Relaxed structures: TaV2

Biaxial strain was applied to TaV2 in the (001) plane. Positive strain is tensile. The atoms and the rest of the lattice relaxed, so that the only stress is the imposed one.

TaV2 (Fd-3m), relaxed in revPBE (ABINIT):
{"group": "Fd-3m", "origin": 2, "cell": {"a": 7.172}, "sites": [["Ta", "8b", 0.125, 0.125, 0.625], ["V", "16c", 0, 0, 0]]}

TaV2 (Fd-3m), relaxed in PW91 (SIESTA):
{"group": "Fd-3m", "origin": 2, "cell": {"a": 7.142}, "sites": [["Ta", "8b", 0.125, 0.125, 0.625], ["V", "16c", 0, 0, 0]]}

TaV2 (Fd-3m), +1.2% biaxial strain in the (001) plane, relaxed in PBE (our DFT code):
{"group": "I4_1/amd", "origin": 2, "cell": {"a": 5.104, "c": 7.022}, "sites": [["Ta", "4b", 0, 0.25, 0.375], ["V", "8c", 0, 0, 0]]}

TaV2 (Fd-3m), +2.4% biaxial strain in the (001) plane, relaxed in PBE (our DFT code):
{"group": "I4_1/amd", "origin": 2, "cell": {"a": 5.164, "c": 6.925}, "sites": [["Ta", "4b", 0, 0.25, 0.375], ["V", "8c", 0, 0, 0]]}

TaV2 (Fd-3m), +3.6% biaxial strain in the (001) plane, relaxed in PBE (our DFT code):
{"group": "I4_1/amd", "origin": 2, "cell": {"a": 5.225, "c": 6.839}, "sites": [["Ta", "4b", 0, 0.25, 0.375], ["V", "8c", 0, 0, 0]]}

TaV2 (Fd-3m), +3.6% biaxial strain in the (001) plane, relaxed in revPBE (ABINIT):
{"group": "I4_1/amd", "origin": 2, "cell": {"a": 5.254, "c": 6.879}, "sites": [["Ta", "4b", 0, 0.25, 0.375], ["V", "8c", 0, 0, 0]]}

TaV2 (Fd-3m), +3.6% biaxial strain in the (001) plane, relaxed in r2SCAN (our DFT code):
{"group": "I4_1/amd", "origin": 2, "cell": {"a": 5.202, "c": 6.802}, "sites": [["Ta", "4b", 0, 0.25, 0.375], ["V", "8c", 0, 0, 0]]}

TaV2 (Fd-3m), +3.6% biaxial strain in the (001) plane, relaxed in PW91 (SIESTA):
{"group": "I4_1/amd", "origin": 2, "cell": {"a": 5.232, "c": 6.858}, "sites": [["Ta", "4b", 0, 0.25, 0.375], ["V", "8c", 0, 0, 0]]}

TaV2 (Fd-3m), +3.6% biaxial strain in the (001) plane, other dimensions held, relaxed in PBE (our DFT code):
{"group": "I4_1/amd", "origin": 2, "cell": {"a": 5.225, "c": 7.132}, "sites": [["Ta", "4b", 0, 0.25, 0.375], ["V", "8c", 0, 0, 0]]}
